Relaxed structures: Ga5P2As2Sb

Films of Ga5P2As2Sb with (100) faces were cut to different thicknesses. Each has the bulk's composition, and bare surfaces. Indices refer to the conventional cell of the ordered crystal (Imm2). On the tetragonal axes of the simpler crystal in which P and As aren't told apart, (100) is of the type {100}. The in-plane lattice was held at the bulk's, and all atoms relaxed.

The (100) surface of Ga5P2As2Sb (Imm2), 4.0 Å film, relaxed in PBEsol:
20
Lattice="28.2806 0 0 0 4.0044 0 0 0 15.0019" pbc="T T F"
Sb 9.431 0 4.937
As 4.069 0 5.813
Ga 8.52 2.002 6.298
Ga 11.449 0 6.577
P 15.599 0 6.637
As 21.177 0 6.829
Ga 3.133 2.002 6.818
Ga 14.47 2.002 7.067
Ga 5.97 0 7.271
P 26.376 0 7.492
P 12.236 2.002 7.51
Ga 20.11 2.002 7.73
Ga 0.329 0 7.935
Ga 17.273 0 8.184
As 7.036 2.002 8.172
P 1.459 2.002 8.365
Ga 25.589 2.002 8.425
Ga 22.661 0 8.704
As 18.209 2.002 9.189
Sb 23.571 2.002 10.065

The (100) surface of Ga5P2As2Sb (Imm2), 6.0 Å film, relaxed in PBEsol:
30
Lattice="28.2806 0 0 0 4.0044 0 0 0 17.0038" pbc="T T F"
Sb 10.038 0 6.075
As 21.064 0 6.242
As 4.237 0 6.256
P 15.451 0 6.365
P 27.137 0 6.373
Ga 3.032 2.002 6.915
Ga 8.631 2.002 6.883
Ga 14.33 2.002 6.922
Ga 19.834 2.002 6.899
Ga 25.999 2.002 6.877
Ga 5.315 0 8.502
Ga 11.219 0 8.502
Ga 16.519 0 8.502
Ga 22.05 0 8.502
Ga 28.233 0 8.502
P 1.299 2.002 8.502
As 6.816 2.002 8.502
P 12.578 2.002 8.502
As 18.001 2.002 8.502
Sb 23.886 2.002 8.502
Ga 3.032 2.002 10.089
Ga 8.631 2.002 10.121
Ga 14.33 2.002 10.081
Ga 19.834 2.002 10.105
Ga 25.999 2.002 10.127
P 15.451 0 10.639
P 27.137 0 10.631
As 4.237 0 10.748
As 21.064 0 10.762
Sb 10.038 0 10.929

The (100) surface of Ga5P2As2Sb (Imm2), 8.0 Å film, relaxed in PBEsol:
40
Lattice="28.2806 0 0 0 4.0044 0 0 0 19.0056" pbc="T T F"
As 20.997 0 5.908
Sb 9.97 0 6.316
P 27.309 0 6.257
P 15.307 0 6.373
As 4.311 0 6.458
Ga 19.864 2.002 6.699
Ga 26.143 2.002 6.706
Ga 14.283 2.002 7.102
Ga 3.127 2.002 7.169
Ga 8.675 2.002 7.281
Ga 22.315 0 7.985
Sb 23.967 2.002 8.141
Ga 16.68 0 8.294
Ga 0.018 0 8.404
As 18.11 2.002 8.362
Ga 5.456 0 8.64
Ga 11.303 0 8.625
P 1.323 2.002 8.637
P 12.633 2.002 8.745
As 6.877 2.002 8.895
As 21.017 0 10.111
P 26.774 0 10.261
P 15.463 0 10.369
Ga 19.596 2.002 10.365
Ga 25.443 2.002 10.38
As 3.97 0 10.644
Ga 14.158 2.002 10.602
Ga 2.54 2.002 10.712
Sb 9.826 0 10.865
Ga 8.175 2.002 11.021
Ga 22.815 0 11.725
Ga 17.267 0 11.837
Ga 0.143 0 11.904
Ga 5.724 0 12.307
Ga 12.002 0 12.3
As 18.451 2.002 12.548
P 1.167 2.002 12.632
P 13.168 2.002 12.748
Sb 24.11 2.002 12.689
As 6.856 2.002 13.098
